Relaxed structures: CsCdBr3

In CsCdBr3, every Cd atom was replaced by Ca or Hg. Each began in the structure of CsCdBr3, and the atoms and the lattice relaxed within its symmetry.

CsCdBr3 (Pm-3m), relaxed in PBE+D3(BJ) (VASP):
{"group": "Pm-3m", "cell": {"a": 5.544}, "sites": [["Br", "3c", 0, 0.5, 0.5], ["Cd", "1b", 0.5, 0.5, 0.5], ["Cs", "1a", 0, 0, 0]]}

CsCdBr3 (Pm-3m), relaxed in PW91 (SIESTA):
{"group": "Pm-3m", "cell": {"a": 5.628}, "sites": [["Br", "3c", 0, 0.5, 0.5], ["Cd", "1b", 0.5, 0.5, 0.5], ["Cs", "1a", 0, 0, 0]]}

CsCaBr3 (Pm-3m), relaxed in PBE+D3(BJ) (VASP):
{"group": "Pm-3m", "cell": {"a": 5.681}, "sites": [["Br", "3c", 0, 0.5, 0.5], ["Ca", "1b", 0.5, 0.5, 0.5], ["Cs", "1a", 0, 0, 0]]}

CsCaBr3 (Pm-3m), relaxed in PW91 (SIESTA):
{"group": "Pm-3m", "cell": {"a": 5.766}, "sites": [["Br", "3c", 0, 0.5, 0.5], ["Ca", "1b", 0.5, 0.5, 0.5], ["Cs", "1a", 0, 0, 0]]}

CsHgBr3 (Pm-3m), unstable to distortion according to a learned potential, relaxed in PBE+D3(BJ) (VASP):
{"group": "Pm-3m", "cell": {"a": 5.606}, "sites": [["Br", "3c", 0, 0.5, 0.5], ["Cs", "1a", 0, 0, 0], ["Hg", "1b", 0.5, 0.5, 0.5]]}

CsHgBr3 (Pm-3m), unstable to distortion according to a learned potential, relaxed in SCAN (VASP):
{"group": "Pm-3m", "cell": {"a": 5.591}, "sites": [["Br", "3c", 0, 0.5, 0.5], ["Cs", "1a", 0, 0, 0], ["Hg", "1b", 0.5, 0.5, 0.5]]}

CsHgBr3 (Pm-3m), unstable to distortion according to a learned potential, relaxed in PW91 (SIESTA):
{"group": "Pm-3m", "cell": {"a": 5.687}, "sites": [["Br", "3c", 0, 0.5, 0.5], ["Cs", "1a", 0, 0, 0], ["Hg", "1b", 0.5, 0.5, 0.5]]}

CsHgBr3 (Pm-3m), held on the lattice of CsCdBr3, relaxed in r2SCAN (VASP):
{"group": "Pm-3m", "cell": {"a": 5.545}, "sites": [["Br", "3c", 0, 0.5, 0.5], ["Cs", "1a", 0, 0, 0], ["Hg", "1b", 0.5, 0.5, 0.5]]}

CsHgBr3 (Pm-3m), held on the lattice of CsCdBr3, relaxed in PBEsol (Quantum ESPRESSO):
{"group": "Pm-3m", "cell": {"a": 5.483}, "sites": [["Br", "3c", 0, 0.5, 0.5], ["Cs", "1a", 0, 0, 0], ["Hg", "1b", 0.5, 0.5, 0.5]]}

CsHgBr3 (Pm-3m), held on the lattice of CsCdBr3, relaxed in PBE+D3(BJ) (VASP):
{"group": "Pm-3m", "cell": {"a": 5.544}, "sites": [["Br", "3c", 0, 0.5, 0.5], ["Cs", "1a", 0, 0, 0], ["Hg", "1b", 0.5, 0.5, 0.5]]}

CsHgBr3 (Pm-3m), held on the lattice of CsCdBr3, relaxed in SCAN (VASP):
{"group": "Pm-3m", "cell": {"a": 5.529}, "sites": [["Br", "3c", 0, 0.5, 0.5], ["Cs", "1a", 0, 0, 0], ["Hg", "1b", 0.5, 0.5, 0.5]]}

CsHgBr3 (Pm-3m), held on the lattice of CsCdBr3, relaxed in PW91 (SIESTA):
{"group": "Pm-3m", "cell": {"a": 5.629}, "sites": [["Br", "3c", 0, 0.5, 0.5], ["Cs", "1a", 0, 0, 0], ["Hg", "1b", 0.5, 0.5, 0.5]]}
